Relaxed structures: C2N2Te3

Hydrostatic pressure was applied to C2N2Te3. The atoms and the lattice relaxed at each pressure.

C2N2Te3 (Pnma), at 0.5 GPa, relaxed in r2SCAN+rVV10:
{"group": "Pnma", "cell": {"a": 10.03, "b": 14.46, "c": 4.709}, "sites": [["C", "8d", 0.2081, 0.5982, 0.9919], ["N", "8d", 0.1985, 0.0922, 0.6374], ["Te", "4c", 0.0675, 0.25, 0.9921], ["Te", "8d", 0.0462, 0.6054, 0.7243]]}

C2N2Te3 (Pnma), at 0.5 GPa, relaxed in rVV10:
{"group": "Pnma", "cell": {"a": 10.169, "b": 14.559, "c": 4.674}, "sites": [["C", "8d", 0.2121, 0.5987, 0.9889], ["N", "8d", 0.1934, 0.094, 0.6322], ["Te", "4c", 0.0654, 0.25, 0.9839], ["Te", "8d", 0.0484, 0.6045, 0.7202]]}

C2N2Te3 (Pnma), at 1 GPa, relaxed in r2SCAN+rVV10:
{"group": "Pnma", "cell": {"a": 9.952, "b": 14.343, "c": 4.655}, "sites": [["C", "8d", 0.207, 0.598, 0.9936], ["N", "8d", 0.1994, 0.0918, 0.6425], ["Te", "4c", 0.0707, 0.25, 0.9903], ["Te", "8d", 0.0448, 0.6051, 0.721]]}

C2N2Te3 (Pnma), at 1 GPa, relaxed in rVV10:
{"group": "Pnma", "cell": {"a": 10.067, "b": 14.423, "c": 4.641}, "sites": [["C", "8d", 0.2099, 0.5984, 0.9916], ["N", "8d", 0.1957, 0.0935, 0.6393], ["Te", "4c", 0.0702, 0.25, 0.9836], ["Te", "8d", 0.0464, 0.6043, 0.7168]]}

C2N2Te3 (Pnma), at 2 GPa, relaxed in r2SCAN+rVV10:
{"group": "Pnma", "cell": {"a": 9.788, "b": 14.141, "c": 4.594}, "sites": [["C", "8d", 0.2041, 0.5974, 0.9974], ["N", "8d", 0.2024, 0.0908, 0.6527], ["Te", "4c", 0.0778, 0.25, 0.9888], ["Te", "8d", 0.0417, 0.6048, 0.7161]]}

C2N2Te3 (Pnma), at 2 GPa, relaxed in rVV10:
{"group": "Pnma", "cell": {"a": 9.886, "b": 14.214, "c": 4.6}, "sites": [["C", "8d", 0.2056, 0.5976, 0.9959], ["N", "8d", 0.2005, 0.0922, 0.6511], ["Te", "4c", 0.0789, 0.25, 0.9836], ["Te", "8d", 0.0425, 0.6042, 0.7115]]}
